Hg6STe5 (P3m1)

Hg6STe5 was derived from Zn6STe5 (P3m1; itself made from ZnTe by substitution) by replacing Zn by Hg.

Method
r2SCAN: meta-GGA DFT (VASP), gave the structure
PBEsol: plane-wave DFT (VASP), relaxed for itself
PET-MAD-S 1.6: machine-learned potential, relaxed for itself

Computing times, on virtual CPUs of a shared Intel Xeon server
Method | k-points | One run
r2SCAN (VASP) | 6×6×1 | 4.5 min on 4 CPUs
PBEsol (VASP) | 6×6×1 | 2.3 min on 1 CPU
rSCAN (VASP) | 6×6×1 | 58 min on 1 CPU
SCAN+rVV10 (VASP) | 6×6×1 | 4.2 min on 12 CPUs
M06-2X (VASP) | 4×4×1 | 9.2 min on 8 CPUs
HSE06 (VASP) | 4×4×1 | 5.6 min on 8 CPUs
PET-MAD-S 1.6 | n/a | under 1 s on 1 CPU
One run is the wall time to compute the 12-atom cell from scratch, at fixed geometry with those k-points, plus any analysis of its bands, orbitals and charges, which differs between methods.

The formation energy's elemental references include the S8 molecule. Optical values are for the mean permittivity over polarisations, from direct transitions, broadened by 0.1 eV or more, and lack excitons, local fields and phonons. They have a k-mesh of their own (8×8×2), which can leave them a few per cent off. In tests on known crystals, the index and extinction at 193 nm were typically 0.1 off, and at times 0.6.

Properties
Property | Method and value
Formation energy (eV/atom) | r2SCAN gives −0.165, PBEsol gives −0.120, PET-MAD-S 1.6 gives −0.191
Volume per atom (Å³) | r2SCAN gives 34.01, PBEsol gives 33.08, PET-MAD-S 1.6 gives 34.01
Reflectance at 589 nm (%) | r2SCAN gives 33.4, PBEsol gives 36.8
Refractive index at 589 nm | r2SCAN gives 3.49, PBEsol gives 3.71
Extinction coefficient at 193 nm | r2SCAN gives 1.96, PBEsol gives 1.93
Bulk modulus (GPa) | PBEsol gives 43

It has no band gap in r2SCAN. M06-2X typically makes a semiconductor's gap 2.3 eV too wide. The hybrid M06-2X in the program VASP disagrees on the band gap, giving 2.03 eV.

Stability
At 0 K, PBEsol finds no imaginary vibration at the zone centre, though PET-MAD-S 1.6 finds a vibration that is very soft or unstable.

Structure
Trigonal, P3m1 (No. 156), with a = 4.576 Å, c = 22.511 Å
S 1b (1/3, 2/3, 0.9599)
Hg 1a (0, 0, 0.9881), 1b (1/3, 2/3, 0.1597), 1a (0, 0, 0.3314), 1b (1/3, 2/3, 0.5029), 1a (0, 0, 0.6744), 1b (1/3, 2/3, 0.8455)
Te 1a (0, 0, 0.1151), 1b (1/3, 2/3, 0.2862), 1a (0, 0, 0.4576), 1b (1/3, 2/3, 0.6290), 1a (0, 0, 0.8003)